Relaxed structures: NbFe3

In NbFe3, a fraction x of the Nb atoms was replaced by Ta. Every composition used one cell of 16 atoms with 4 of these sites, and the atoms and the lattice relaxed.

TaNbFe6 (P4/mmm), spin-polarized, relaxed in PBEsol (VASP):
{"group": "P4/mmm", "cell": {"a": 5.125, "c": 3.624}, "sites": [["Fe", "2f", 0, 0.5, 0], ["Fe", "4k", 0.2503, 0.2503, 0.5], ["Nb", "1c", 0.5, 0.5, 0], ["Ta", "1a", 0, 0, 0]]}
